Relaxed structures: ScMoV4

In ScMoV4, every Mo atom was replaced by Nb or W. Each began in the structure of ScMoV4, and the atoms and the lattice relaxed within its symmetry.

ScMoV4 (F-43m), relaxed in WC (GPAW):
{"group": "F-43m", "cell": {"a": 7.09}, "sites": [["Mo", "4c", 0.25, 0.25, 0.25], ["Sc", "4a", 0, 0, 0], ["V", "16e", 0.1252, 0.1252, 0.6252]]}

ScMoV4 (F-43m), relaxed in rMS-RPBEl (VASP):
{"group": "F-43m", "cell": {"a": 7.154}, "sites": [["Mo", "4c", 0.25, 0.25, 0.25], ["Sc", "4a", 0, 0, 0], ["V", "16e", 0.1251, 0.1251, 0.6251]]}

ScMoV4 (F-43m), relaxed in HSE12 (our DFT code):
{"group": "F-43m", "cell": {"a": 7.082}, "sites": [["Mo", "4c", 0.25, 0.25, 0.25], ["Sc", "4a", 0, 0, 0], ["V", "16e", 0.1272, 0.1272, 0.6272]]}

ScMoV4 (F-43m), relaxed in optB88-vdW (CP2K):
{"group": "F-43m", "cell": {"a": 7.136}, "sites": [["Mo", "4c", 0.25, 0.25, 0.25], ["Sc", "4a", 0, 0, 0], ["V", "16e", 0.1253, 0.1253, 0.6253]]}

ScNbV4 (F-43m), unstable to distortion according to a learned potential, relaxed in PBEsol (our DFT code):
{"group": "F-43m", "cell": {"a": 7.15}, "sites": [["Nb", "4c", 0.25, 0.25, 0.25], ["Sc", "4a", 0, 0, 0], ["V", "16e", 0.1251, 0.1251, 0.6251]]}

ScNbV4 (F-43m), unstable to distortion according to a learned potential, relaxed in WC (GPAW):
{"group": "F-43m", "cell": {"a": 7.173}, "sites": [["Nb", "4c", 0.25, 0.25, 0.25], ["Sc", "4a", 0, 0, 0], ["V", "16e", 0.125, 0.125, 0.625]]}

ScNbV4 (F-43m), unstable to distortion according to a learned potential, relaxed in HSE06 (our DFT code):
{"group": "F-43m", "cell": {"a": 7.218}, "sites": [["Nb", "4c", 0.25, 0.25, 0.25], ["Sc", "4a", 0, 0, 0], ["V", "16e", 0.1202, 0.1202, 0.6202]]}

ScNbV4 (F-43m), unstable to distortion according to a learned potential, relaxed in HSE12 (our DFT code):
{"group": "F-43m", "cell": {"a": 7.239}, "sites": [["Nb", "4c", 0.25, 0.25, 0.25], ["Sc", "4a", 0, 0, 0], ["V", "16e", 0.1185, 0.1185, 0.6185]]}

ScWV4 (F-43m), relaxed in PBEsol (our DFT code):
{"group": "F-43m", "cell": {"a": 7.06}, "sites": [["Sc", "4a", 0, 0, 0], ["V", "16e", 0.1252, 0.1252, 0.6252], ["W", "4c", 0.25, 0.25, 0.25]]}

ScWV4 (F-43m), relaxed in WC (GPAW):
{"group": "F-43m", "cell": {"a": 7.082}, "sites": [["Sc", "4a", 0, 0, 0], ["V", "16e", 0.1251, 0.1251, 0.6251], ["W", "4c", 0.25, 0.25, 0.25]]}

ScWV4 (F-43m), relaxed in rMS-RPBEl (VASP):
{"group": "F-43m", "cell": {"a": 7.139}, "sites": [["Sc", "4a", 0, 0, 0], ["V", "16e", 0.125, 0.125, 0.625], ["W", "4c", 0.25, 0.25, 0.25]]}

ScWV4 (F-43m), relaxed in HSE06 (our DFT code):
{"group": "F-43m", "cell": {"a": 7.086}, "sites": [["Sc", "4a", 0, 0, 0], ["V", "16e", 0.1264, 0.1264, 0.6264], ["W", "4c", 0.25, 0.25, 0.25]]}

ScWV4 (F-43m), relaxed in HSE12 (our DFT code):
{"group": "F-43m", "cell": {"a": 7.077}, "sites": [["Sc", "4a", 0, 0, 0], ["V", "16e", 0.1271, 0.1271, 0.6271], ["W", "4c", 0.25, 0.25, 0.25]]}

ScWV4 (F-43m), relaxed in optB88-vdW (CP2K):
{"group": "F-43m", "cell": {"a": 7.125}, "sites": [["Sc", "4a", 0, 0, 0], ["V", "16e", 0.1251, 0.1251, 0.6251], ["W", "4c", 0.25, 0.25, 0.25]]}
